Relaxed structures: AgO

Films of AgO with (001) faces were cut to different thicknesses. Each has the bulk's composition, and bare surfaces. The in-plane lattice was held at the bulk's, and all atoms relaxed.

AgO (P21/c), relaxed in r2SCAN (VASP):
{"group": "P2_1/c", "cell": {"a": 5.791, "b": 3.523, "c": 5.54, "beta": 107.06}, "sites": [["Ag", "2a", 0, 0, 0], ["Ag", "2d", 0.5, 0, 0.5], ["O", "4e", 0.2922, 0.6677, 0.22]]}

The (001) surface of AgO (P21/c), 5.4 Å film, relaxed in r2SCAN (VASP):
8
Lattice="5.7901 0 0 0 3.5243 0 0 0 18.0706" pbc="T T F"
O 2.333 1.762 6.974
Ag 1.35 0 7.68
Ag 4.195 1.762 7.755
O 0.337 1.762 8.452
O 3.552 0 9.619
Ag 5.484 0 10.315
Ag 2.538 1.762 10.391
O 1.556 0 11.097

The (001) surface of AgO (P21/c), 5.4 Å film, relaxed in PBE (VASP):
8
Lattice="5.6788 0 0 0 3.7551 0 0 0 18.0706" pbc="T T F"
O 2.27 1.878 6.949
Ag 1.33 0 7.668
Ag 4.11 1.878 7.772
O 0.352 1.877 8.475
O 3.462 0 9.596
Ag 5.382 0 10.299
Ag 2.484 1.878 10.402
O 1.544 0 11.122

The (001) surface of AgO (P21/c), 8.1 Å film, relaxed in r2SCAN (VASP):
12
Lattice="5.7901 0 0 0 3.5243 0 0 0 20.7553" pbc="T T F"
O 1.941 0.059 6.759
Ag 3.851 0.057 7.433
Ag 1.03 1.818 7.546
O 5.755 0.05 8.359
O 3.347 3.521 9.694
Ag 5.228 0 10.378
Ag 2.333 1.762 10.378
O 1.319 0.003 11.061
O 4.702 3.474 12.396
Ag 3.637 1.707 13.21
Ag 0.816 3.467 13.322
O 2.725 3.466 13.996

The (001) surface of AgO (P21/c), 8.1 Å film, relaxed in PBE (VASP):
12
Lattice="5.6788 0 0 0 3.7551 0 0 0 20.7553" pbc="T T F"
O 1.863 0.075 6.67
Ag 3.737 0.061 7.426
Ag 1.002 1.941 7.479
O 5.65 0.045 8.335
O 3.248 3.753 9.647
Ag 5.128 0 10.378
Ag 2.288 1.878 10.378
O 1.329 0.002 11.108
O 4.606 3.71 12.421
Ag 3.575 1.814 13.276
Ag 0.84 3.695 13.329
O 2.714 3.68 14.086

The (001) surface of AgO (P21/c), 10.7 Å film, relaxed in r2SCAN (VASP):
16
Lattice="5.7901 0 0 0 3.5243 0 0 0 23.44" pbc="T T F"
O 2.104 1.402 7
Ag 3.961 1.433 7.751
Ag 1.175 3.118 7.755
O 0.079 1.252 8.556
O 3.712 3.197 9.224
Ag 5.234 0.39 10.347
Ag 2.352 2.213 10.448
O 0.954 1.093 11.513
O 4.49 2.855 11.927
Ag 3.092 0.451 12.992
Ag 0.21 2.152 13.093
O 1.732 1.435 14.216
O 5.365 3.014 14.885
Ag 4.268 1.356 15.685
Ag 1.483 3.195 15.689
O 3.34 3.164 16.44

The (001) surface of AgO (P21/c), 10.7 Å film, relaxed in PBE (VASP):
16
Lattice="5.6788 0 0 0 3.7551 0 0 0 23.44" pbc="T T F"
O 2.147 1.686 6.944
Ag 1.253 3.447 7.656
Ag 3.953 1.533 7.805
O 0.146 1.238 8.627
O 3.654 3.363 9.149
Ag 5.166 0.313 10.349
Ag 2.283 2.32 10.38
O 0.973 1.12 11.523
O 4.366 2.997 11.917
Ag 3.056 0.442 13.06
Ag 0.173 2.191 13.091
O 1.685 1.485 14.291
O 5.193 3.116 14.813
Ag 1.386 3.411 15.635
Ag 4.086 1.569 15.784
O 3.192 3.564 16.496
